Crystal record: Ni2GaSnAl (P2/c)

This crystal was derived from Ni2Ga2Al (P-3m1) by making a 2 + 2 superlattice of Ga and Sn (11-20) planes (on the ordered crystal's own axes).

Structure relaxed by r2SCAN in our DFT code. Relaxed separately: the hybrid HSE06 (our DFT code), PBEsol (our DFT code) and the machine-learned potential PET-OMat-S.

Computing times, on virtual CPUs of a shared AMD EPYC server
Method | k-points | One run
r2SCAN (our DFT code) | 7×5×4 | 2.3 min on 2 CPUs
r2SCAN (VASP) | 7×5×4 | not given
PBEsol (our DFT code) | 7×5×4 | 2.3 min on 2 CPUs
r2SCAN-L (VASP) | 7×5×4 | not given
r2SCAN+rVV10 (our DFT code) | 7×5×4 | 1.8 min on 2 CPUs
HSE06 (our DFT code) | 7×5×4 | 2.1 min on 12 CPUs
HSE12s (our DFT code) | 7×5×4 | 2.7 min on 12 CPUs
PET-OMat-S | n/a | under 1 s on 1 CPU
One run is the wall time to compute the 20-atom cell from scratch, at fixed geometry with those k-points, plus any analysis of its bands, orbitals and charges, which differs between methods.

The properties listed below are for a state with no moment on Ni. HSE06 tends to make a metal's bands too wide and its moments too large, so a GGA is often nearer to measurement. The density of states is a broadened average over interpolated bands, and can be 20% or more from the value at the Fermi level itself.

data_Ni2GaSnAl
_symmetry_space_group_name_H-M 'P2/c'
_symmetry_Int_Tables_number 13
_cell_length_a 4.999
_cell_length_b 8.346
_cell_length_c 7.168
_cell_angle_alpha 90
_cell_angle_beta 90.6
_cell_angle_gamma 90
loop_
_atom_site_label
_atom_site_fract_x
_atom_site_fract_y
_atom_site_fract_z
Al1 0 0.3678 0.25
Al2 0 0.1223 0.75
Ni1 0.1437 0.6246 0.0857
Ni2 0.1399 0.1188 0.0866
Sn1 0.6462 0.6389 0.0717
Ga1 0.6521 0.109 0.0926

Property | r2SCAN | HSE06 | PBEsol | PET-OMat-S
Formation energy (eV/atom) | −0.350 | −0.428 | −0.394 | −0.354
Volume per atom (Å³) | 14.95 | 14.93 | 14.86 | 15.41
Bulk modulus (GPa) | n/a | n/a | n/a | 113
Density of states within 0.4 eV of E_F (states/eV per atom) | 0.23 | 0.18 | 0.26 | n/a

It has no band gap in r2SCAN. It has none in HSE06 or HSE12s either.

At 0 K, PBEsol finds no imaginary vibration at the zone centre.